La2Zn7Ag (Amm2)

This crystal was derived from LaZn4 (Cmcm) by replacing 12.5% of the Zn by Ag in an ordered pattern.

Method
r2SCAN: meta-GGA DFT (VASP), gave the structure
PBEsol: plane-wave DFT (VASP), relaxed for itself
PET-OMat-S: machine-learned potential, relaxed for itself
SOGGA: plane-wave DFT (VASP), relaxed for itself

Computing times, on virtual CPUs of a shared Intel Xeon server
Method | k-points | One run
r2SCAN (VASP) | 6×6×5 | 2.3 min on 12 CPUs
PBEsol (VASP) | 6×6×5 | 2.8 min on 2 CPUs
SOGGA (VASP) | 6×6×5 | 2.9 min on 2 CPUs
PET-OMat-S | n/a | under 1 s on 1 CPU
One run is the wall time to compute the 10-atom cell from scratch, at fixed geometry with those k-points, plus any analysis of its bands, orbitals and charges, which differs between methods.

SOGGA is a GGA for solids, which keeps the gradient expansion to second order. The density of states is a broadened average over interpolated bands, and can be 20% or more from the value at the Fermi level itself.

Structure
Orthorhombic, Amm2 (No. 38), with a = 6.093 Å, b = 6.260 Å, c = 10.388 Å
Ag 2a (0, 0, 0.3530)
Zn 2b (1/2, 0, 0.6506), 2a (0, 0, 0.1027), 2b (1/2, 0, 0.8870), 8f (0.261, 0.278, 0.0028)
La 2a (0, 0, 0.7634), 2b (1/2, 0, 0.2321)

Properties
Property | Method and value
Formation energy (eV/atom) | r2SCAN gives −0.330, PBEsol gives −0.283, PET-OMat-S gives −0.299, SOGGA gives −0.261
Volume per atom (Å³) | r2SCAN gives 19.81, PBEsol gives 19.22, PET-OMat-S gives 20.37, SOGGA gives 18.99
Bulk modulus (GPa) | PET-OMat-S gives 65
Density of states within 0.4 eV of E_F (states/eV per atom) | r2SCAN gives 0.60, PBEsol gives 0.64, SOGGA gives 0.63

It has no band gap in r2SCAN, and the states at the Fermi level are mainly Zn p and La d.

Stability
At 0 K, PET-OMat-S finds no imaginary vibration in a supercell of 80 atoms.